Computed properties of Nb2MoSi (P42/mmc)

Nb2MoSi was derived from V2MoSi (P42/mmc) by replacing V by Nb.

How was it computed?
The geometry is from r2SCAN (our DFT code, 500 eV cutoff) under symmetry constraints. Single-point runs followed with vdW-DF3-opt2 (Quantum ESPRESSO) and rev-vdW-DF2 (VASP). Values from the machine-learned potential PET-OMat-S follow a separate relaxation.

Computing times, on virtual CPUs of a shared Intel Xeon server
Method | k-points | One run
r2SCAN (our DFT code) | 8×8×8 | 2 min on 1 CPU
vdW-DF3-opt2 (Quantum ESPRESSO) | 8×8×8 | not given
rev-vdW-DF2 (VASP) | 8×8×8 | not given
PET-OMat-S | n/a | under 1 s on 1 CPU
PBEsol+DMFT (w2dynamics) | 8×8×8 | not given
One run is the wall time to compute the 8-atom cell from scratch, at fixed geometry with those k-points, plus any analysis of its bands, orbitals and charges, which differs between methods. DMFT's k-points and times are for primitive cells, which can have fewer atoms, and one run covers its bands and all the iterations of its loop.

vdW-DF3-opt2 is a nonlocal van der Waals functional of the third generation, whose exchange and kernel were fitted together to molecular dimers. The density of states is a broadened average over interpolated bands, and can be 20% or more from the value at the Fermi level itself.

What does the calculation predict?
Formation energy (eV/atom): r2SCAN gives −0.434, PET-OMat-S gives −0.358
Volume per atom (Å³): r2SCAN gives 15.82, PET-OMat-S gives 16.11
Bulk modulus (GPa): r2SCAN gives 215, PET-OMat-S gives 197
Density of states within 0.4 eV of E_F (states/eV per atom): r2SCAN gives 0.63, vdW-DF3-opt2 gives 0.69, rev-vdW-DF2 gives 0.69
Shear modulus (GPa): r2SCAN gives 118, PET-OMat-S gives 95
Debye temperature from elasticity (K): r2SCAN gives 502, PET-OMat-S gives 455

It has no band gap in r2SCAN, and the states at the Fermi level are mainly Nb d and Mo d. Dynamical mean-field theory (PBEsol+DMFT in w2dynamics; U = 3.2 eV and J = 0.53 eV on Mo d; U = 3 eV and J = 0.48 eV on Nb d) describes the paramagnet at 600 K. Such results depend on U and J. The paramagnet is a Fermi liquid. It has a mass enhancement of 1.1 and no large unscreened d moment.

What is known of its stability?
At 0 K, PBEsol in our DFT code finds no imaginary vibration at the zone centre.

Where are the atoms?
{"space_group": "P42/mmc (No. 131)", "abc_angstrom": [5.014, 5.014, 5.036], "angles": [90, 90, 90], "sites": [["Si", "2c", 0, 0.5, 0], ["Nb", "4j", 0.2514, 0, 0], ["Mo", "2f", 0.5, 0.5, 0.25]]}